Crystal record: Y2Sc2AlN5 (R-3m)

The starting structure is that of ScN (Fm-3m), with 1/5 of the Sc replaced by Al and 2/5 of the Sc replaced by Y in one ordered arrangement.

How was it computed?
PBEsol: plane-wave DFT (VASP), gave the structure
MACE-MPA-0+D3(BJ): machine-learned potential, relaxed for itself
LAK: meta-GGA DFT (VASP), at the PBEsol geometry
PBE: all-electron DFT (FLEUR), at the PBEsol geometry

Computing times, on virtual CPUs of a shared server
Method | k-points | One run
PBEsol (VASP) | 8×8×8 | not given
PBE (FLEUR) | 8×8×8 | 4 min on 4 CPUs
LAK (VASP) | 8×8×8 | not given
MACE-MPA-0+D3(BJ) | n/a | under 1 s on 1 CPU
One run is the wall time to compute the 10-atom cell from scratch, at fixed geometry with those k-points, plus any analysis of its bands, orbitals and charges, which differs between methods.

Where are the atoms?
The crystal is trigonal (R-3m). Its primitive cell in extended XYZ format, in Å:
10
Lattice="1.6167 2.8002 0 1.6167 -2.8002 0 0 1.8668 -13.0766" pbc="T T T"
N 1.617 -0.933 -9.098
N 1.617 2.8 -11.968
N 1.617 -0.933 -1.109
N 1.617 2.8 -3.979
N 1.617 0.933 -6.538
Al 0 0 0
Sc 1.617 2.8 -7.815
Sc 1.617 -0.933 -5.261
Y 1.617 0.933 -10.543
Y 1.617 0.933 -2.534

Y has 6 N at 2.35 to 2.36 Å; Sc has 6 N at 2.26 to 2.27 Å; Al has 6 N at 2.17 Å.

What does the calculation predict?
Band gap (eV): PBEsol gives 0.08, LAK gives 0.78, PBE gives 0.17
Formation energy (eV/atom): PBEsol gives −1.750, MACE-MPA-0+D3(BJ) gives −1.772
Volume per atom (Å³): PBEsol gives 11.84, MACE-MPA-0+D3(BJ) gives 11.87
Bulk modulus (GPa): MACE-MPA-0+D3(BJ) gives 189

What is known of its stability?
At 0 K, MACE-MPA-0+D3(BJ) finds no imaginary vibration in a supercell of 40 atoms.